Crystal record: Ni3RuSi8 (Pm-3m)

This crystal was derived from CoSi2 (Fm-3m) by replacing Co by Ni, then replacing 25% of the Ni by Ru in an ordered pattern.

We optimised the atoms and lattice with plane-wave PBEsol, keeping the symmetry. For comparison we relaxed it with the machine-learned potential PET-OMat-S.

Computing times, on virtual CPUs of a shared Intel Xeon (Granite Rapids) server
Method | k-points | One run
PBEsol | 7×7×7 | 41 s on 1 CPU
r2SCAN | 7×7×7 | 45 s on 1 CPU
PET-OMat-S | n/a | under 1 s on 1 CPU
One run is the wall time to compute the 12-atom cell from scratch, at fixed geometry with those k-points, plus any analysis of its bands, orbitals and charges, which differs between methods.

The density of states is a broadened average over interpolated bands, and can be 20% or more from the value at the Fermi level itself. PBEsol: This metal's shear constants change too much with the k-mesh or smearing to give. The properties listed below are for a state with no moment on Ni.

The crystal is cubic (Pm-3m). Its primitive cell in extended XYZ format, in Å:
12
Lattice="0 -5.4423 0 0 0 5.4423 -5.4423 0 0" pbc="T T T"
Si -1.385 -1.385 4.057
Si -4.057 -1.385 1.385
Si -4.057 -4.057 4.057
Si -1.385 -4.057 1.385
Si -4.057 -4.057 1.385
Si -1.385 -4.057 4.057
Si -1.385 -1.385 1.385
Si -4.057 -1.385 4.057
Ru 0 0 0
Ni -2.721 0 2.721
Ni -2.721 -2.721 0
Ni 0 -2.721 2.721

At 0 K, PBEsol finds no imaginary vibration at the zone centre. Its PBEsol energy of mixing from NiSi2 and RuSi2 in the Fm-3m structure is −54 meV/atom.

Formation energy (eV/atom): PBEsol gives −0.469, PET-OMat-S gives −0.370
Volume per atom (Å³): PBEsol gives 13.43, PET-OMat-S gives 13.76
Bulk modulus (GPa): PBEsol gives 171, PET-OMat-S gives 156
Density of states within 0.4 eV of E_F (states/eV per atom): PBEsol gives 0.22

It has no band gap in PBEsol.